Relaxed structures: La

Films of La were cut with (001), (110), (111) or (311) faces. Each has the bulk's composition, and bare surfaces. The in-plane lattice was held at the bulk's, and all atoms relaxed.

The (001) surface of La (Fm-3m), 10.3 Å film, relaxed in PBEsol (VASP):
4
Lattice="3.6141 0 0 0 3.6141 0 0 0 20.6908" pbc="T T F"
La 1.807 1.807 6.677
La 0 0 9.144
La 1.807 1.807 11.546
La 0 0 14.014

The (110) surface of La (Fm-3m), 10.9 Å film, relaxed in PBEsol (VASP):
6
Lattice="5.1112 0 0 0 3.6141 0 0 0 22.0636" pbc="T T F"
La 2.556 1.807 6.615
La 0 0 8.371
La 2.556 1.807 10.118
La 0 0 11.946
La 2.556 1.807 13.693
La 0 0 15.448

The (111) surface of La (Fm-3m), 11.8 Å film, relaxed in PBEsol (VASP):
4
Lattice="3.6141 0 0 -1.8071 3.1299 0 0 0 21.8805" pbc="T T F"
La 0 2.087 6.635
La 1.807 1.043 9.456
La 0 0 12.424
La 0 2.087 15.246

The (311) surface of La (Fm-3m), 10.8 Å film, relaxed in PBEsol (VASP):
7
Lattice="6.2599 0 0 -1.0433 3.4603 0 0 0 22.2754" pbc="T T F"
La 2.157 2.538 6.697
La 5.233 1.578 8.147
La 2.098 0.633 9.612
La 4.173 3.146 11.138
La 1.032 2.199 12.664
La 4.157 1.253 14.128
La 0.973 0.293 15.579
